Relaxed structures: RuNiGaAl

One point defect at a time was put into RuNiGaAl: Ni-on-Al antisite; Ru-on-Ni antisite; Ga vacancy. The perfect cell has 32 atoms. Its lattice was held, and the atoms relaxed.

RuNiGaAl (Pmmm), relaxed in PBEsol:
{"group": "Pmmm", "cell": {"a": 3.019, "b": 4.067, "c": 4.087}, "sites": [["Al", "1d", 0.5, 0, 0.5], ["Ga", "1f", 0.5, 0.5, 0], ["Ni", "1a", 0, 0, 0], ["Ru", "1g", 0, 0.5, 0.5]]}

RuNiGaAl (Pmmm), relaxed in r2SCAN+rVV10:
{"group": "Pmmm", "cell": {"a": 3.022, "b": 4.06, "c": 4.081}, "sites": [["Al", "1d", 0.5, 0, 0.5], ["Ga", "1f", 0.5, 0.5, 0], ["Ni", "1a", 0, 0, 0], ["Ru", "1g", 0, 0.5, 0.5]]}

A neutral Ni-on-Al antisite in RuNiGaAl (Pmmm), 32-atom cell, relaxed in r2SCAN:
{"group": "Immm", "cell": {"a": 8.141, "b": 8.184, "c": 12.117}, "sites": [["Al", "2b", 0, 0.5, 0.5], ["Al", "2c", 0, 0, 0.5], ["Al", "2d", 0, 0.5, 0], ["Al", "4i", 0, 0, 0.2478], ["Al", "4j", 0, 0.5, 0.248], ["Ga", "8k", 0.25, 0.25, 0.25], ["Ga", "8n", 0.245, 0.2471, 0], ["Ni", "2a", 0, 0, 0], ["Ni", "8l", 0, 0.2489, 0.1241], ["Ni", "8l", 0, 0.2501, 0.3749], ["Ru", "8m", 0.2485, 0.5, 0.3744], ["Ru", "8m", 0.2487, 0, 0.3756]]}

A neutral Ni-on-Al antisite in RuNiGaAl (Pmmm), 32-atom cell, relaxed in PBEsol:
{"group": "Immm", "cell": {"a": 8.134, "b": 8.174, "c": 12.076}, "sites": [["Al", "2a", 0, 0, 0], ["Al", "2b", 0, 0.5, 0.5], ["Al", "2c", 0, 0, 0.5], ["Al", "4i", 0, 0, 0.248], ["Al", "4j", 0, 0.5, 0.2475], ["Ga", "8k", 0.25, 0.25, 0.25], ["Ga", "8n", 0.2448, 0.253, 0], ["Ni", "2d", 0, 0.5, 0], ["Ni", "8l", 0, 0.2498, 0.3749], ["Ni", "8l", 0, 0.2514, 0.124], ["Ru", "8m", 0.2486, 0.5, 0.3756], ["Ru", "8m", 0.2487, 0, 0.3745]]}

A neutral Ni-on-Al antisite in RuNiGaAl (Pmmm), 32-atom cell, relaxed in r2SCAN+rVV10:
{"group": "Immm", "cell": {"a": 8.119, "b": 8.162, "c": 12.088}, "sites": [["Al", "2a", 0, 0, 0], ["Al", "2b", 0, 0.5, 0.5], ["Al", "2c", 0, 0, 0.5], ["Al", "4i", 0, 0, 0.2481], ["Al", "4j", 0, 0.5, 0.2479], ["Ga", "8k", 0.25, 0.25, 0.25], ["Ga", "8n", 0.2451, 0.2529, 0], ["Ni", "2d", 0, 0.5, 0], ["Ni", "8l", 0, 0.2498, 0.3749], ["Ni", "8l", 0, 0.2513, 0.124], ["Ru", "8m", 0.2487, 0.5, 0.3756], ["Ru", "8m", 0.2487, 0, 0.3745]]}

A neutral Ru-on-Ni antisite in RuNiGaAl (Pmmm), 32-atom cell, relaxed in r2SCAN:
{"group": "Immm", "cell": {"a": 8.141, "b": 8.184, "c": 12.117}, "sites": [["Al", "8l", 0, 0.2474, 0.3734], ["Al", "8l", 0, 0.2502, 0.1228], ["Ga", "8m", 0.2474, 0, 0.3735], ["Ga", "8m", 0.2477, 0.5, 0.3765], ["Ni", "2b", 0, 0.5, 0.5], ["Ni", "2c", 0, 0, 0.5], ["Ni", "2d", 0, 0.5, 0], ["Ni", "4i", 0, 0, 0.2453], ["Ni", "4j", 0, 0.5, 0.2497], ["Ru", "2a", 0, 0, 0], ["Ru", "8k", 0.25, 0.25, 0.25], ["Ru", "8n", 0.2442, 0.2444, 0.5]]}

A neutral Ru-on-Ni antisite in RuNiGaAl (Pmmm), 32-atom cell, relaxed in PBEsol:
{"group": "Immm", "cell": {"a": 8.134, "b": 8.174, "c": 12.076}, "sites": [["Al", "8l", 0, 0.2475, 0.3735], ["Al", "8l", 0, 0.2506, 0.1229], ["Ga", "8m", 0.2474, 0.5, 0.3764], ["Ga", "8m", 0.2475, 0, 0.3735], ["Ni", "2b", 0, 0.5, 0.5], ["Ni", "2c", 0, 0, 0.5], ["Ni", "2d", 0, 0.5, 0], ["Ni", "4i", 0, 0, 0.2452], ["Ni", "4j", 0, 0.5, 0.2498], ["Ru", "2a", 0, 0, 0], ["Ru", "8k", 0.25, 0.25, 0.25], ["Ru", "8n", 0.2445, 0.2447, 0.5]]}

A neutral Ru-on-Ni antisite in RuNiGaAl (Pmmm), 32-atom cell, relaxed in r2SCAN+rVV10:
{"group": "Immm", "cell": {"a": 8.119, "b": 8.162, "c": 12.088}, "sites": [["Al", "8l", 0, 0.2475, 0.3735], ["Al", "8l", 0, 0.2504, 0.1229], ["Ga", "8m", 0.2474, 0, 0.3735], ["Ga", "8m", 0.2475, 0.5, 0.3764], ["Ni", "2b", 0, 0.5, 0.5], ["Ni", "2c", 0, 0, 0.5], ["Ni", "2d", 0, 0.5, 0], ["Ni", "4i", 0, 0, 0.2453], ["Ni", "4j", 0, 0.5, 0.2497], ["Ru", "2a", 0, 0, 0], ["Ru", "8k", 0.25, 0.25, 0.25], ["Ru", "8n", 0.2443, 0.2445, 0.5]]}

A neutral Ga vacancy in RuNiGaAl (Pmmm), 32-atom cell, relaxed in r2SCAN:
{"group": "Immm", "cell": {"a": 8.141, "b": 8.184, "c": 12.117}, "sites": [["Al", "8k", 0.25, 0.25, 0.25], ["Al", "8n", 0.2452, 0.2446, 0], ["Ga", "2b", 0, 0.5, 0.5], ["Ga", "2c", 0, 0, 0.5], ["Ga", "2d", 0, 0.5, 0], ["Ga", "4i", 0, 0, 0.2438], ["Ga", "4j", 0, 0.5, 0.2501], ["Ni", "8m", 0.2483, 0, 0.3756], ["Ni", "8m", 0.249, 0, 0.1234], ["Ru", "8l", 0, 0.2483, 0.3757], ["Ru", "8l", 0, 0.2525, 0.1262]]}

A neutral Ga vacancy in RuNiGaAl (Pmmm), 32-atom cell, relaxed in PBEsol:
{"group": "Immm", "cell": {"a": 8.134, "b": 8.174, "c": 12.076}, "sites": [["Al", "8k", 0.25, 0.25, 0.25], ["Al", "8n", 0.245, 0.256, 0.5], ["Ga", "2a", 0, 0, 0], ["Ga", "2c", 0, 0, 0.5], ["Ga", "2d", 0, 0.5, 0], ["Ga", "4i", 0, 0, 0.2498], ["Ga", "4j", 0, 0.5, 0.2559], ["Ni", "8m", 0.2484, 0.5, 0.1242], ["Ni", "8m", 0.2488, 0.5, 0.3765], ["Ru", "8l", 0, 0.2477, 0.3738], ["Ru", "8l", 0, 0.2517, 0.1242]]}

A neutral Ga vacancy in RuNiGaAl (Pmmm), 32-atom cell, relaxed in r2SCAN+rVV10:
{"group": "Immm", "cell": {"a": 8.119, "b": 8.162, "c": 12.088}, "sites": [["Al", "8k", 0.25, 0.25, 0.25], ["Al", "8n", 0.2452, 0.2554, 0.5], ["Ga", "2a", 0, 0, 0], ["Ga", "2c", 0, 0, 0.5], ["Ga", "2d", 0, 0.5, 0], ["Ga", "4i", 0, 0, 0.25], ["Ga", "4j", 0, 0.5, 0.2559], ["Ni", "8m", 0.2484, 0.5, 0.1244], ["Ni", "8m", 0.2489, 0.5, 0.3766], ["Ru", "8l", 0, 0.2479, 0.3739], ["Ru", "8l", 0, 0.2516, 0.1243]]}
